Relaxed structures: W3Mo2S7Se3

In W3Mo2S7Se3, one S atom in 14 (site 5 of 7) was replaced by N or P. All runs used one cell of 30 atoms, in which the atoms and the lattice relaxed.

W3Mo2S7Se3 (Cm), relaxed in r2SCAN+D3(BJ)-ATM:
{"group": "Cm", "cell": {"a": 24.105, "b": 3.213, "c": 7.368, "beta": 92.01}, "sites": [["Mo", "2a", 0.1999, 0, 0.4012], ["Mo", "2a", 0.3, 0.5, 0.6085], ["S", "2a", 0.0344, 0, 0.3134], ["S", "2a", 0.1344, 0.5, 0.5092], ["S", "2a", 0.2339, 0, 0.7122], ["S", "2a", 0.3331, 0.5, 0.9218], ["S", "2a", 0.3986, 0.5, 0.5683], ["S", "2a", 0.4333, 0, 0.1223], ["S", "2a", 0.4961, 0, 0.7611], ["Se", "2a", 0.0994, 0, 0.936], ["Se", "2a", 0.2014, 0.5, 0.1383], ["Se", "2a", 0.3028, 0, 0.3462], ["W", "2a", 0.0992, 0.5, 0.2007], ["W", "2a", 0.3984, 0, 0.8116], ["W", "2a", 0.4976, 0.5, 0.005]]}

N substituting for S (site 5 of 7) in W3Mo2S7Se3 (Cm), 1 in 14, relaxed in r2SCAN+D3(BJ):
30
Lattice="0.0007 6.4001 -0.0017 -0.3163 -0.002 7.2656 11.994 -1.5987 0.148" pbc="T T T"
W 11.882 -1.516 0.171
W 11.883 1.518 0.169
Se 4.81 1.6 0.991
S 10.367 3.201 1.031
Se 4.807 4.799 0.988
S 10.265 0.001 1.177
W 2.327 4.799 1.448
W 2.329 1.601 1.453
S 0.741 -0.001 2.279
S 0.74 3.201 2.278
Se 7.184 0 2.555
Se 7.203 3.2 2.556
Mo 4.69 0.001 2.93
Mo 4.699 3.198 2.927
S 3.087 1.603 3.723
S 3.089 4.797 3.713
S 9.442 1.575 4.248
S 9.443 4.823 4.247
Mo 7.034 1.596 4.486
Mo 7.036 4.804 4.484
S 5.403 -0.001 5.221
S 5.411 3.2 5.22
S 11.659 3.199 5.677
W 9.306 3.199 6.01
W 9.363 0 6.081
N 11.364 -0.001 6.149
Se 2.052 0.014 6.759
S 7.697 1.593 6.8
Se 2.052 3.182 6.758
S 7.697 4.806 6.799

N substituting for S (site 5 of 7) in W3Mo2S7Se3 (Cm), 1 in 14, relaxed in rVV10:
30
Lattice="0.0006 6.4983 -0.0015 -0.2882 -0.0018 7.3253 12.144 -1.6235 0.2021" pbc="T T T"
W 12.03 -1.54 0.226
W 12.031 1.542 0.224
Se 4.884 1.624 1.004
Se 4.88 4.873 1.002
S 10.492 3.25 1.097
S 10.387 0.001 1.248
W 2.36 1.625 1.48
W 2.358 4.873 1.474
S 0.747 -0.001 2.317
S 0.746 3.251 2.315
Se 7.294 0 2.59
Se 7.315 3.249 2.591
Mo 4.758 0.001 2.979
Mo 4.767 3.247 2.976
S 3.13 1.628 3.783
S 3.133 4.871 3.773
S 9.588 1.599 4.312
S 9.588 4.897 4.311
Mo 7.143 1.621 4.555
Mo 7.144 4.877 4.554
S 5.489 -0.001 5.3
S 5.496 3.249 5.299
S 11.84 3.248 5.764
W 9.45 3.249 6.101
W 9.509 0 6.172
N 11.535 -0.001 6.251
Se 2.118 0.015 6.807
Se 2.119 3.231 6.805
S 7.819 1.618 6.901
S 7.819 4.879 6.9

N substituting for S (site 5 of 7) in W3Mo2S7Se3 (Cm), 1 in 14, relaxed in r2SCAN+D3(BJ)-ATM:
30
Lattice="0.0013 6.4081 -0.0024 -0.3572 -0.0027 7.3291 12.0536 -1.5998 0.0845" pbc="T T T"
W 11.938 -1.516 0.111
W 11.939 1.52 0.109
Se 4.82 1.601 0.983
S 10.424 3.206 0.973
Se 4.817 4.805 0.98
S 10.32 0.002 1.121
W 2.336 1.603 1.449
W 2.335 4.805 1.443
S 0.75 -0.001 2.278
S 0.749 3.206 2.276
Se 7.2 0 2.554
Se 7.218 3.203 2.555
Mo 4.703 0.001 2.923
Mo 4.711 3.202 2.921
S 3.1 1.605 3.718
S 3.102 4.804 3.708
S 9.454 1.576 4.254
S 9.455 4.83 4.253
Mo 7.046 1.598 4.486
Mo 7.047 4.81 4.484
S 5.413 0 5.218
S 5.42 3.205 5.216
S 11.67 3.203 5.682
W 9.316 3.204 6.016
W 9.372 0 6.089
N 11.374 -0.001 6.156
Se 2.01 0.013 6.818
S 7.705 1.596 6.804
Se 2.01 3.185 6.816
S 7.706 4.812 6.803

P substituting for S (site 5 of 7) in W3Mo2S7Se3 (Cm), 1 in 14, relaxed in r2SCAN+D3(BJ):
30
Lattice="0.0029 6.4476 -0.0038 -0.2273 -0.0044 7.2068 11.9747 -1.6067 0.2932" pbc="T T T"
W 11.912 1.612 0.32
W 11.914 4.845 0.32
Se 4.811 1.611 1.094
S 10.315 3.229 1.144
Se 4.806 4.836 1.093
S 10.325 0.005 1.158
W 2.328 1.612 1.518
W 2.321 4.836 1.521
S 0.729 0.009 2.317
S 0.731 3.217 2.315
Se 7.186 -0.001 2.639
Se 7.187 3.223 2.635
Mo 4.691 0.002 3.025
Mo 4.691 3.223 3.021
S 3.077 1.613 3.79
S 3.084 4.837 3.789
S 9.441 1.61 4.282
S 9.442 4.837 4.279
Mo 7.047 1.613 4.56
Mo 7.048 4.835 4.558
S 5.433 0.001 5.306
S 5.433 3.224 5.302
P 11.759 0.001 5.711
S 11.735 3.224 5.742
W 9.373 0 6.068
W 9.362 3.224 6.06
Se 2.188 -0.005 6.785
Se 2.19 3.22 6.783
S 7.763 1.62 6.857
S 7.764 4.829 6.855

P substituting for S (site 5 of 7) in W3Mo2S7Se3 (Cm), 1 in 14, relaxed in rVV10:
30
Lattice="0.0028 6.5472 -0.0038 -0.2087 -0.0043 7.2799 12.1389 -1.6317 0.3322" pbc="T T T"
W 12.072 1.636 0.36
W 12.074 4.921 0.36
Se 4.887 1.636 1.105
Se 4.881 4.911 1.104
S 10.461 0.005 1.213
S 10.452 3.278 1.198
W 2.361 1.637 1.544
W 2.354 4.911 1.548
S 0.738 0.009 2.354
S 0.739 3.267 2.351
Se 7.301 -0.001 2.673
Se 7.302 3.273 2.669
Mo 4.763 0.002 3.072
Mo 4.763 3.273 3.069
S 3.126 1.638 3.848
S 3.132 4.912 3.847
S 9.588 1.635 4.346
S 9.588 4.912 4.344
Mo 7.158 1.638 4.63
Mo 7.159 4.909 4.628
S 5.52 0.001 5.385
S 5.52 3.274 5.381
P 11.941 0.001 5.796
S 11.917 3.274 5.828
W 9.521 0 6.159
W 9.508 3.274 6.15
Se 2.245 -0.005 6.847
Se 2.247 3.27 6.845
S 7.886 1.644 6.959
S 7.887 4.904 6.958

P substituting for S (site 5 of 7) in W3Mo2S7Se3 (Cm), 1 in 14, relaxed in r2SCAN+D3(BJ)-ATM:
30
Lattice="0.0041 6.457 -0.0052 -0.259 -0.006 7.2605 12.0256 -1.6068 0.2447" pbc="T T T"
W 11.962 1.617 0.272
W 11.964 4.854 0.272
S 10.375 0.008 1.113
Se 4.82 1.614 1.09
S 10.365 3.236 1.098
Se 4.816 4.843 1.088
W 2.335 1.615 1.515
W 2.329 4.843 1.517
S 0.737 0.009 2.316
S 0.739 3.223 2.313
Se 7.199 -0.001 2.642
Se 7.201 3.228 2.638
Mo 4.702 0.002 3.023
Mo 4.702 3.228 3.018
S 3.088 1.616 3.788
S 3.095 4.845 3.786
S 9.453 1.613 4.29
S 9.455 4.845 4.287
Mo 7.058 1.616 4.564
Mo 7.06 4.842 4.562
S 5.442 0.002 5.307
S 5.442 3.23 5.302
P 11.773 0.001 5.717
S 11.75 3.23 5.748
W 9.384 0.001 6.077
W 9.374 3.23 6.068
Se 2.157 -0.006 6.835
Se 2.16 3.223 6.832
S 7.774 1.623 6.864
S 7.775 4.837 6.861
